Orthorhombic Ba2Zn4Bi3P from first principles

This crystal was modelled from BaZn2Bi2 (I4/mmm) by replacing 25% of the Bi by P in an ordered pattern.

Method
r2SCAN: meta-GGA DFT, gave the structure
PBEsol: plane-wave DFT, relaxed for itself

Computing times, on virtual CPUs of a shared Intel Xeon server
Method | k-points | One run
r2SCAN | 7×7×6 | 4.5 min on 2 CPUs
PBEsol | 7×7×6 | 4.8 min on 1 CPU
r2SCAN+SOC | 7×7×6 | 5.8 min on 4 CPUs
HSE06 | 7×7×6 | 2.6 min on 12 CPUs
HSEsol | 7×7×6 | 4.1 min on 12 CPUs
One run is the wall time to compute the 10-atom cell from scratch, at fixed geometry with those k-points, plus any analysis of its bands, orbitals and charges, which differs between methods.

The formation energy's elemental references include orthorhombic P. The density of states is a broadened average over interpolated bands, and can be 20% or more from the value at the Fermi level itself. The k-mesh alone changes the proportions of a cell here by 6.6%, so axial ratios and single lattice constants are uncertain by about that much.

Structure
The crystal is orthorhombic (C222). Its primitive cell in JSON:
{"lattice_angstrom": [[-2.4238, -2.4238, 5.2896], [2.4238, 2.4238, 5.2896], [-5.1422, 5.1422, 0.0]], "species": ["Zn", "Zn", "Zn", "Zn", "Ba", "Ba", "P", "Bi", "Bi", "Bi"], "fractional": [[0.9109, 0.8564, 0.4693], [0.3564, 0.4109, 0.0307], [0.6436, 0.5891, 0.0307], [0.0891, 0.1436, 0.4693], [0.0, 0.0, 0.0075], [0.5, 0.5, 0.4925], [0.0, 0.5, 0.25], [0.5, 0.0, 0.75], [0.5, 0.0, 0.25], [0.0, 0.5, 0.75]]}

Properties
Property | r2SCAN | PBEsol
Formation energy (eV/atom) | −0.439 | −0.395
Volume per atom (Å³) | 26.37 | 25.37
Density of states within 0.4 eV of E_F (states/eV per atom) | 0.30 | 0.30

It has no band gap in r2SCAN. It has none in HSE06 or HSEsol either.

Stability
At 0 K, r2SCAN finds no imaginary vibration at the zone centre, though the machine-learned potential MACE-MPA-0 finds a vibration that is very soft or unstable. Its r2SCAN energy of mixing from BaZn2Bi2 and BaZn2P2 in the I4/mmm structure is +31 meV/atom.